Relaxed structures: GaInO3

Films of GaInO3 with (0001) faces were cut to different thicknesses. Each has the bulk's composition, and bare surfaces. The in-plane lattice was held at the bulk's, and all atoms relaxed.

The (0001) surface of GaInO3 (R-3), 14.1 Å film, relaxed in PBEsol (Quantum ESPRESSO):
30
Lattice="5.2326 0 0 -2.6163 4.5316 0 0 0 26.302" pbc="T T F"
In 2.616 1.511 7.142
O -0.634 1.463 7.285
O 1.666 3.251 7.285
O -1.033 4.349 7.285
Ga 0 3.021 8.211
Ga 0 0 8.482
O 0.725 1.593 9.515
O -1.599 3.108 9.515
O 0.875 4.363 9.515
In 2.616 1.511 10.447
In 0 3.021 11.155
O 1.752 0.198 12.046
O 4.185 1.418 12.046
O 1.912 2.915 12.046
Ga 0 0 12.884
Ga 2.616 1.511 13.418
O 3.664 0.092 14.256
O 0.864 1.313 14.256
O 3.321 3.127 14.256
In 0 3.021 15.147
In 0 0 15.855
O -0.875 1.679 16.787
O 1.599 2.935 16.787
O -0.725 4.449 16.787
Ga 2.616 1.511 17.82
Ga 0 3.021 18.091
O 3.25 0.048 19.017
O 1.033 1.693 19.017
O 3.566 2.791 19.017
In 0 0 19.16

The (0001) surface of GaInO3 (R-3), 18.8 Å film, relaxed in PBEsol (Quantum ESPRESSO):
40
Lattice="5.2326 0 0 -2.6163 4.5316 0 0 0 31.0076" pbc="T T F"
In 2.616 1.511 7.153
O -0.633 1.462 7.291
O 1.667 3.252 7.291
O -1.033 4.349 7.291
Ga 0 3.021 8.214
Ga 0 0 8.488
O 0.727 1.593 9.52
O -1.601 3.106 9.52
O 0.873 4.365 9.52
In 2.616 1.511 10.458
In 0 3.021 11.155
O 1.753 0.193 12.056
O 4.189 1.422 12.056
O 1.907 2.917 12.056
Ga 0 0 12.909
Ga 2.616 1.511 13.42
O 3.676 0.11 14.27
O 0.873 1.293 14.27
O 3.3 3.128 14.27
In 0 3.021 15.086
In 0 0 15.922
O -0.873 1.728 16.738
O 1.557 2.911 16.738
O -0.683 4.424 16.738
Ga 2.616 1.511 17.588
Ga 0 3.021 18.098
O 3.325 0.104 18.952
O 1.044 1.599 18.952
O 3.479 2.828 18.952
In 0 0 19.853
In 2.616 1.511 20.55
O -0.727 1.428 21.488
O 1.743 3.188 21.488
O -1.016 4.447 21.488
Ga 0 3.021 22.519
Ga 0 0 22.793
O 0.633 1.559 23.717
O -1.583 3.204 23.717
O 0.95 4.301 23.717
In 2.616 1.511 23.854
